Computed properties of CsCr2P2 (I4/mmm)

This crystal was modelled from CsMn2P2 (I4/mmm) by replacing Mn by Cr.

How was it computed?
Structure relaxed by PBEsol in a DFT program. Relaxed separately: the machine-learned potential PET-OMat-S and r2SCAN.

Computing times, on virtual CPUs of a shared Intel Xeon (Granite Rapids) server
Method | k-points | One run
PBEsol | 9×9×9 | 2.3 min on 1 CPU
r2SCAN | 9×9×9 | 2.4 min on 1 CPU
PET-OMat-S | n/a | under 1 s on 1 CPU
One run is the wall time to compute the 5-atom cell from scratch, at fixed geometry with those k-points, plus any analysis of its bands, orbitals and charges, which differs between methods.

The formation energy's elemental references include orthorhombic P. The density of states is a broadened average over interpolated bands, and can be 20% or more from the value at the Fermi level itself. Bulk CsCr2P2 was computed with parallel spins. At its relaxed geometry under PBEsol, the lower of two antiparallel starts ends within 15 meV per magnetic atom, so the true order is left open.

Where are the atoms?
data_CsCr2P2
_symmetry_space_group_name_H-M 'I4/mmm'
_symmetry_Int_Tables_number 139
_cell_length_a 3.973
_cell_length_b 3.973
_cell_length_c 14.106
_cell_angle_alpha 90
_cell_angle_beta 90
_cell_angle_gamma 90
loop_
_atom_site_label
_atom_site_fract_x
_atom_site_fract_y
_atom_site_fract_z
P1 0 0 0.3313
Cr1 0 0.5 0.25
Cs1 0 0 0

What does the calculation predict?
Property | PBEsol | PET-OMat-S | r2SCAN
Formation energy (eV/atom) | −0.379 | −0.411 | n/a
Spin moment per atom (μB) | 0.89 | n/a | 1.09
Volume per atom (Å³) | 22.26 | 23.89 | 23.84
Bulk modulus (GPa) | 40 | 28 | n/a
Density of states at E_F (states/eV per atom) | 0.59 | n/a | 0.32
Shear modulus (GPa) | 25 | 22 | n/a
Debye temperature from elasticity (K) | 279 | 265 | n/a
Highest phonon at Γ (cm⁻¹) | 404 | 369 | 374

It has no band gap in PBEsol, and the states at the Fermi level are mainly Cr d.

What is known of its stability?
At 0 K, PBEsol finds no imaginary vibration at the zone centre.